Relaxed structures: CdTe

One point defect at a time was put into CdTe: Te vacancy; Te interstitial; O interstitial. The perfect cell has 32 atoms. Its lattice was held, and the atoms relaxed.

A neutral Te interstitial in CdTe (F-43m), 32-atom cell, relaxed in PBE:
33
Lattice="-6.6183 -9.3597 0 6.6183 0 9.3597 -6.6183 9.3597 0" pbc="T T T"
Te -4.943 -6.951 0.015
Te -4.82 2.409 0.015
Cd -6.631 -9.237 0.066
Te -4.996 7.129 0.069
Cd -6.456 0.128 0.15
Cd -3.151 -2.532 2.065
Te -8.046 4.569 2.217
Te -1.756 4.678 2.242
Cd -3.281 -6.975 2.335
Te -8.28 0.025 2.347
Te -1.702 -0.037 2.346
Cd -3.348 2.319 2.449
Cd -3.329 7.05 2.366
Te -4.409 -3.63 4.41
Te 1.625 2.263 4.627
Cd -0.288 4.519 4.609
Cd -0.06 -4.511 4.711
Te 1.672 -2.271 4.695
Cd -0.059 -0.032 4.679
Cd -6.907 0.298 4.782
Te -4.993 2.554 4.763
Te -4.409 -0.911 4.982
Cd -3.348 -6.862 6.942
Te -1.701 -4.506 7.045
Cd 3.289 -2.233 7.024
Te -1.661 4.792 7.043
Te 4.862 0.139 7.148
Cd -3.281 2.432 7.055
Te -1.427 0.248 7.173
Cd -3.151 -2.011 7.325
Cd 0.162 4.689 9.24
Cd -0.013 -4.666 9.324
Te 1.623 -2.313 9.321

A neutral O interstitial in CdTe (F-43m), 32-atom cell, relaxed in PBE:
33
Lattice="-6.6183 -9.3597 0 6.6183 0 9.3597 -6.6183 9.3597 0" pbc="T T T"
Cd -6.649 -4.687 0.016
Te -5.004 -2.346 0.027
Cd -6.694 -0.031 0.019
Cd -6.63 4.643 0.04
Te -5.005 7.004 0.034
Te -8.303 -4.605 2.334
Cd -3.357 -7.031 2.356
Te -1.682 -4.715 2.368
Cd -3.405 -2.427 2.382
Te -8.307 0.019 2.369
Cd -3.551 2.594 2.353
Cd -3.329 7.06 2.354
Te -1.357 -0.411 2.466
O -2.125 1.221 3.155
Te -5.032 -2.37 4.718
Cd -6.661 -0.016 4.708
Te 1.609 2.313 4.69
Te -5.097 2.361 4.746
Cd -0.079 4.637 4.681
Cd -0.096 -4.678 4.751
Te -4.863 6.874 4.771
Cd 0.185 -0.148 4.886
Cd -3.371 -2.342 7.046
Te -1.693 -0.025 7.027
Te 4.922 -0.008 7.046
Cd -3.34 2.325 6.98
Cd 3.278 2.338 7.005
Te -1.727 -4.672 7.074
Te -1.649 4.625 7.066
Cd -3.262 6.963 7.124
Cd -6.612 0.025 9.328
Te 1.606 2.296 9.338
Te 1.642 -7.009 9.358
